Relaxed structures: PbCl2

In PbCl2, a fraction x of the Pb atoms was replaced by Sn. Every composition used one cell of 12 atoms with 4 of these sites, and the atoms and the lattice relaxed.

PbCl2 (P21/m), relaxed in r2SCAN:
{"group": "P2_1/m", "cell": {"a": 5.548, "b": 4.514, "c": 7.521, "beta": 108.33}, "sites": [["Cl", "2e", 0.2707, 0.25, 0.0707], ["Cl", "2e", 0.2725, 0.25, 0.5635], ["Pb", "2e", 0.1741, 0.75, 0.2762]]}

SnPb3Cl8 (Cm), relaxed in PBEsol:
{"group": "Cm", "cell": {"a": 11.018, "b": 8.842, "c": 7.682, "beta": 113.55}, "sites": [["Cl", "2a", 0.0229, 0.5, 0.0682], ["Cl", "2a", 0.0278, 0, 0.0711], ["Cl", "2a", 0.2689, 0.5, 0.5698], ["Cl", "2a", 0.2693, 0, 0.5639], ["Cl", "4b", 0.225, 0.2584, 0.9252], ["Cl", "4b", 0.4782, 0.2527, 0.4347], ["Pb", "2a", 0.071, 0, 0.7162], ["Pb", "4b", 0.1775, 0.25, 0.2795], ["Sn", "2a", 0.0786, 0.5, 0.732]]}

SnPbCl4 (P-1), relaxed in PBEsol:
{"group": "P-1", "cell": {"a": 7.032, "b": 7.039, "c": 7.68, "alpha": 72.15, "beta": 72.27, "gamma": 76.57}, "sites": [["Cl", "2i", 0.0352, 0.7691, 0.9249], ["Cl", "2i", 0.2285, 0.483, 0.5719], ["Cl", "2i", 0.2674, 0.0208, 0.4359], ["Cl", "2i", 0.485, 0.7191, 0.074], ["Pb", "2i", 0.0725, 0.8223, 0.2853], ["Sn", "2i", 0.4194, 0.6698, 0.7286]]}

Sn3PbCl8 (Cm), relaxed in PBEsol:
{"group": "Cm", "cell": {"a": 11.088, "b": 8.58, "c": 7.697, "beta": 112.22}, "sites": [["Cl", "2a", 0.2319, 0, 0.4295], ["Cl", "2a", 0.233, 0.5, 0.4385], ["Cl", "2a", 0.4728, 0.5, 0.9215], ["Cl", "2a", 0.4762, 0, 0.9212], ["Cl", "4b", 0.0163, 0.248, 0.5719], ["Cl", "4b", 0.2743, 0.2423, 0.0773], ["Pb", "2a", 0.4263, 0.5, 0.2841], ["Sn", "2a", 0.4167, 0, 0.2694], ["Sn", "4b", 0.3309, 0.2505, 0.7187]]}

SnCl2 (P21/m), relaxed in r2SCAN:
{"group": "P2_1/m", "cell": {"a": 5.735, "b": 4.172, "c": 8.102, "beta": 109.25}, "sites": [["Cl", "2e", 0.2002, 0.25, 0.9059], ["Cl", "2e", 0.2667, 0.75, 0.5659], ["Sn", "2e", 0.064, 0.25, 0.2797]]}

SnCl2 (P21/m), relaxed in PBEsol:
{"group": "P2_1/m", "cell": {"a": 5.579, "b": 4.217, "c": 7.717, "beta": 110.98}, "sites": [["Cl", "2e", 0.2823, 0.25, 0.0823], ["Cl", "2e", 0.2906, 0.25, 0.5689], ["Sn", "2e", 0.1969, 0.75, 0.2797]]}
